PdWS2Se2 (P-3m1)

PdWS2Se2 was built from SnMoS2Se2 (P-3m1; itself made from SnSe2 by substitution) by replacing Mo by W, then replacing Sn by Pd.

How was it computed?
Structure relaxed by r2SCAN+rVV10 in the program VASP. Also run on that structure: the hybrid HSE06 (VASP). Relaxed separately: vdW-DF3-opt1 (Quantum ESPRESSO).

Computing times, on virtual CPUs of a shared AMD EPYC server
Method | k-points | One run
r2SCAN+rVV10 (VASP) | 13×13×3 | not given
vdW-DF3-opt1 (Quantum ESPRESSO) | 13×13×3 | 2.4 min on 8 CPUs
SCAN (VASP) | 13×13×3 | not given
HSE06 (VASP) | 14×14×4 | not given
One run is the wall time to compute the 6-atom cell from scratch, at fixed geometry with those k-points, plus any analysis of its bands, orbitals and charges, which differs between methods. HSE06 (VASP) takes its exact exchange from every second k-point along each axis.

A machine-learned potential finds that this structure, once disturbed, distorts and gains at least 70 meV per atom. The formation energy's elemental references include the S8 molecule. HSE06 tends to make a metal's bands too wide and its moments too large, so a GGA is often nearer to measurement. vdW-DF3-opt1 is a nonlocal van der Waals functional of the third generation, whose exchange and kernel were fitted together to molecular dimers. The density of states is a broadened average over interpolated bands, and can be 20% or more from the value at the Fermi level itself.

What does the calculation predict?
Formation energy (eV/atom): r2SCAN+rVV10 gives −0.313, vdW-DF3-opt1 gives −0.311
Volume per atom (Å³): r2SCAN+rVV10 gives 19.76, vdW-DF3-opt1 gives 19.16
Density of states at E_F (states/eV per atom): r2SCAN+rVV10 gives 0.28, HSE06 gives 0.19, vdW-DF3-opt1 gives 0.28

It has no band gap in r2SCAN+rVV10, and the states at the Fermi level are mainly W d and Pd d. It has none in HSE06 either.

Where are the atoms?
data_PdWS2Se2
_symmetry_space_group_name_H-M 'P-3m1'
_symmetry_Int_Tables_number 164
_cell_length_a 3.434
_cell_length_b 3.434
_cell_length_c 11.61
_cell_angle_alpha 90
_cell_angle_beta 90
_cell_angle_gamma 120
loop_
_atom_site_label
_atom_site_fract_x
_atom_site_fract_y
_atom_site_fract_z
S1 0.3333 0.6667 0.1124
Se1 0.6667 0.3333 0.3608
W1 0 0 0.5
Pd1 0 0 0